Relaxed structures: Sc4GeAsTe2

In Sc4GeAsTe2, every Ge atom was replaced by Ti, Sn or Pb. Each began in the structure of Sc4GeAsTe2, and the atoms and the lattice relaxed within its symmetry.

Sc4GeAsTe2 (P2/m), relaxed in PBEsol (our DFT code):
{"group": "P2/m", "cell": {"a": 6.839, "b": 3.948, "c": 6.97, "beta": 109.01}, "sites": [["As", "1e", 0.5, 0.5, 0], ["Ge", "1a", 0, 0, 0], ["Sc", "2m", 0.2589, 0, 0.783], ["Sc", "2n", 0.2374, 0.5, 0.2185], ["Te", "1f", 0, 0.5, 0.5], ["Te", "1g", 0.5, 0, 0.5]]}

Sc4GeAsTe2 (P2/m), relaxed in vdW-DF-cx (VASP):
{"group": "P2/m", "cell": {"a": 6.87, "b": 3.965, "c": 6.997, "beta": 109.02}, "sites": [["As", "1e", 0.5, 0.5, 0], ["Ge", "1a", 0, 0, 0], ["Sc", "2m", 0.259, 0, 0.7828], ["Sc", "2n", 0.2376, 0.5, 0.2188], ["Te", "1f", 0, 0.5, 0.5], ["Te", "1g", 0.5, 0, 0.5]]}

Sc4GeAsTe2 (P2/m), relaxed in OFR2 (VASP):
{"group": "P2/m", "cell": {"a": 6.873, "b": 3.966, "c": 7.0, "beta": 109.02}, "sites": [["As", "1e", 0.5, 0.5, 0], ["Ge", "1a", 0, 0, 0], ["Sc", "2m", 0.2585, 0, 0.7837], ["Sc", "2n", 0.2364, 0.5, 0.2173], ["Te", "1f", 0, 0.5, 0.5], ["Te", "1g", 0.5, 0, 0.5]]}

Sc4GeAsTe2 (P2/m), relaxed in r2SCAN+rVV10 (our DFT code):
{"group": "P2/m", "cell": {"a": 6.904, "b": 3.986, "c": 7.032, "beta": 109.03}, "sites": [["As", "1e", 0.5, 0.5, 0], ["Ge", "1a", 0, 0, 0], ["Sc", "2m", 0.2585, 0, 0.784], ["Sc", "2n", 0.2363, 0.5, 0.2171], ["Te", "1f", 0, 0.5, 0.5], ["Te", "1g", 0.5, 0, 0.5]]}

Sc4GeAsTe2 (P2/m), relaxed in HSE06 (our DFT code):
{"group": "P2/m", "cell": {"a": 6.913, "b": 3.989, "c": 7.042, "beta": 109.08}, "sites": [["As", "1e", 0.5, 0.5, 0], ["Ge", "1a", 0, 0, 0], ["Sc", "2m", 0.2582, 0, 0.7844], ["Sc", "2n", 0.2361, 0.5, 0.2167], ["Te", "1f", 0, 0.5, 0.5], ["Te", "1g", 0.5, 0, 0.5]]}

Sc4TiAsTe2 (P2/m), spin-polarized, not the ground state, unstable to distortion according to a learned potential, relaxed in PBEsol (our DFT code):
{"group": "P2/m", "cell": {"a": 6.436, "b": 3.791, "c": 7.787, "beta": 106.2}, "sites": [["As", "1f", 0, 0.5, 0.5], ["Sc", "2m", 0.2166, 0, 0.7222], ["Sc", "2n", 0.2372, 0.5, 0.2704], ["Te", "1e", 0.5, 0.5, 0], ["Te", "1g", 0.5, 0, 0.5], ["Ti", "1a", 0, 0, 0]]}

Sc4TiAsTe2 (P2/m), spin-polarized, not the ground state, unstable to distortion according to a learned potential, relaxed in r2SCAN+rVV10 (our DFT code):
{"group": "P2/m", "cell": {"a": 6.622, "b": 3.841, "c": 7.774, "beta": 106.41}, "sites": [["As", "1f", 0, 0.5, 0.5], ["Sc", "2m", 0.2148, 0, 0.7218], ["Sc", "2n", 0.2352, 0.5, 0.2719], ["Te", "1e", 0.5, 0.5, 0], ["Te", "1g", 0.5, 0, 0.5], ["Ti", "1a", 0, 0, 0]]}

Sc4TiAsTe2 (P2/m), spin-polarized, not the ground state, unstable to distortion according to a learned potential, relaxed in HSE06 (our DFT code):
{"group": "P2/m", "cell": {"a": 6.55, "b": 3.831, "c": 7.931, "beta": 106.25}, "sites": [["As", "1f", 0, 0.5, 0.5], ["Sc", "2m", 0.2143, 0, 0.7192], ["Sc", "2n", 0.235, 0.5, 0.2746], ["Te", "1e", 0.5, 0.5, 0], ["Te", "1g", 0.5, 0, 0.5], ["Ti", "1a", 0, 0, 0]]}

Sc4SnAsTe2 (P2/m), relaxed in PBEsol (our DFT code):
{"group": "P2/m", "cell": {"a": 7.008, "b": 4.015, "c": 7.03, "beta": 109.11}, "sites": [["As", "1e", 0.5, 0.5, 0], ["Sc", "2m", 0.2686, 0, 0.7771], ["Sc", "2n", 0.2543, 0.5, 0.2325], ["Sn", "1a", 0, 0, 0], ["Te", "1f", 0, 0.5, 0.5], ["Te", "1g", 0.5, 0, 0.5]]}

Sc4SnAsTe2 (P2/m), relaxed in r2SCAN+rVV10 (our DFT code):
{"group": "P2/m", "cell": {"a": 7.067, "b": 4.057, "c": 7.103, "beta": 109.14}, "sites": [["As", "1e", 0.5, 0.5, 0], ["Sc", "2m", 0.2678, 0, 0.7783], ["Sc", "2n", 0.2525, 0.5, 0.2303], ["Sn", "1a", 0, 0, 0], ["Te", "1f", 0, 0.5, 0.5], ["Te", "1g", 0.5, 0, 0.5]]}

Sc4SnAsTe2 (P2/m), relaxed in HSE06 (our DFT code):
{"group": "P2/m", "cell": {"a": 7.076, "b": 4.061, "c": 7.111, "beta": 109.21}, "sites": [["As", "1e", 0.5, 0.5, 0], ["Sc", "2m", 0.2674, 0, 0.7788], ["Sc", "2n", 0.2522, 0.5, 0.2296], ["Sn", "1a", 0, 0, 0], ["Te", "1f", 0, 0.5, 0.5], ["Te", "1g", 0.5, 0, 0.5]]}

Sc4PbAsTe2 (P2/m), relaxed in PBEsol (our DFT code):
{"group": "P2/m", "cell": {"a": 7.041, "b": 4.031, "c": 7.047, "beta": 109.12}, "sites": [["As", "1f", 0, 0.5, 0.5], ["Pb", "1a", 0, 0, 0], ["Sc", "2m", 0.2239, 0, 0.7292], ["Sc", "2n", 0.2349, 0.5, 0.258], ["Te", "1e", 0.5, 0.5, 0], ["Te", "1g", 0.5, 0, 0.5]]}

Sc4PbAsTe2 (P2/m), relaxed in vdW-DF-cx (VASP):
{"group": "P2/m", "cell": {"a": 7.064, "b": 4.045, "c": 7.066, "beta": 109.14}, "sites": [["As", "1e", 0.5, 0.5, 0], ["Pb", "1a", 0, 0, 0], ["Sc", "2m", 0.2703, 0, 0.776], ["Sc", "2n", 0.2572, 0.5, 0.2346], ["Te", "1f", 0, 0.5, 0.5], ["Te", "1g", 0.5, 0, 0.5]]}

Sc4PbAsTe2 (P2/m), relaxed in OFR2 (VASP):
{"group": "P2/m", "cell": {"a": 7.066, "b": 4.053, "c": 7.072, "beta": 109.17}, "sites": [["As", "1e", 0.5, 0.5, 0], ["Pb", "1a", 0, 0, 0], ["Sc", "2m", 0.2698, 0, 0.7771], ["Sc", "2n", 0.2557, 0.5, 0.2325], ["Te", "1f", 0, 0.5, 0.5], ["Te", "1g", 0.5, 0, 0.5]]}

Sc4PbAsTe2 (P2/m), relaxed in r2SCAN+rVV10 (our DFT code):
{"group": "P2/m", "cell": {"a": 7.098, "b": 4.072, "c": 7.109, "beta": 109.17}, "sites": [["As", "1e", 0.5, 0.5, 0], ["Pb", "1a", 0, 0, 0], ["Sc", "2m", 0.2697, 0, 0.7774], ["Sc", "2n", 0.2554, 0.5, 0.2321], ["Te", "1f", 0, 0.5, 0.5], ["Te", "1g", 0.5, 0, 0.5]]}

Sc4PbAsTe2 (P2/m), relaxed in HSE06 (our DFT code):
{"group": "P2/m", "cell": {"a": 7.107, "b": 4.076, "c": 7.122, "beta": 109.23}, "sites": [["As", "1e", 0.5, 0.5, 0], ["Pb", "1a", 0, 0, 0], ["Sc", "2m", 0.2694, 0, 0.778], ["Sc", "2n", 0.2551, 0.5, 0.2315], ["Te", "1f", 0, 0.5, 0.5], ["Te", "1g", 0.5, 0, 0.5]]}

Sc4SnAsTe2 (P2/m), held on the lattice of Sc4GeAsTe2, relaxed in r2SCAN (our DFT code):
{"group": "P2/m", "cell": {"a": 6.929, "b": 4.0, "c": 7.061, "beta": 109.03}, "sites": [["As", "1e", 0.5, 0.5, 0], ["Sc", "2m", 0.2678, 0, 0.7772], ["Sc", "2n", 0.2529, 0.5, 0.2315], ["Sn", "1a", 0, 0, 0], ["Te", "1f", 0, 0.5, 0.5], ["Te", "1g", 0.5, 0, 0.5]]}

Sc4SnAsTe2 (P2/m), held on the lattice of Sc4GeAsTe2, relaxed in PBEsol (our DFT code):
{"group": "P2/m", "cell": {"a": 6.839, "b": 3.948, "c": 6.97, "beta": 109.01}, "sites": [["As", "1e", 0.5, 0.5, 0], ["Sc", "2m", 0.2684, 0, 0.7755], ["Sc", "2n", 0.2547, 0.5, 0.234], ["Sn", "1a", 0, 0, 0], ["Te", "1f", 0, 0.5, 0.5], ["Te", "1g", 0.5, 0, 0.5]]}

Sc4SnAsTe2 (P2/m), held on the lattice of Sc4GeAsTe2, relaxed in r2SCAN+rVV10 (our DFT code):
{"group": "P2/m", "cell": {"a": 6.904, "b": 3.986, "c": 7.032, "beta": 109.03}, "sites": [["As", "1e", 0.5, 0.5, 0], ["Sc", "2m", 0.2677, 0, 0.7767], ["Sc", "2n", 0.2531, 0.5, 0.232], ["Sn", "1a", 0, 0, 0], ["Te", "1f", 0, 0.5, 0.5], ["Te", "1g", 0.5, 0, 0.5]]}

Sc4SnAsTe2 (P2/m), held on the lattice of Sc4GeAsTe2, relaxed in HSE06 (our DFT code):
{"group": "P2/m", "cell": {"a": 6.913, "b": 3.989, "c": 7.042, "beta": 109.08}, "sites": [["As", "1e", 0.5, 0.5, 0], ["Sc", "2m", 0.2673, 0, 0.7771], ["Sc", "2n", 0.2528, 0.5, 0.2314], ["Sn", "1a", 0, 0, 0], ["Te", "1f", 0, 0.5, 0.5], ["Te", "1g", 0.5, 0, 0.5]]}
